Relaxed structures: HfNbCN

A uniaxial stress strained HfNbCN along [0001]. Positive strain is tensile. The atoms and the rest of the lattice relaxed, so that the only stress is the imposed one.

HfNbCN (R3m), -0.5% uniaxial strain along [0001], relaxed in PBE (GPAW):
{"group": "R3m", "cell": {"a": 3.198, "c": 15.664}, "sites": [["C", "3a", 0, 0, 0.9982], ["Hf", "3a", 0, 0, 0.7481], ["N", "3a", 0, 0, 0.5008], ["Nb", "3a", 0, 0, 0.2528]]}

HfNbCN (R3m), -1% uniaxial strain along [0001], relaxed in PBE (GPAW):
{"group": "R3m", "cell": {"a": 3.202, "c": 15.585}, "sites": [["C", "3a", 0, 0, 0.0018], ["Hf", "3a", 0, 0, 0.2518], ["N", "3a", 0, 0, 0.4991], ["Nb", "3a", 0, 0, 0.7473]]}

HfNbCN (R3m), -1.5% uniaxial strain along [0001], relaxed in PBE (GPAW):
{"group": "R3m", "cell": {"a": 3.207, "c": 15.506}, "sites": [["C", "3a", 0, 0, 0.9981], ["Hf", "3a", 0, 0, 0.7483], ["N", "3a", 0, 0, 0.5009], ["Nb", "3a", 0, 0, 0.2526]]}

HfNbCN (R3m), -1.5% uniaxial strain along [0001], other dimensions held, relaxed in PBE (GPAW):
{"group": "R3m", "cell": {"a": 3.193, "c": 15.506}, "sites": [["C", "3a", 0, 0, 0.0019], ["Hf", "3a", 0, 0, 0.2517], ["N", "3a", 0, 0, 0.499], ["Nb", "3a", 0, 0, 0.7474]]}
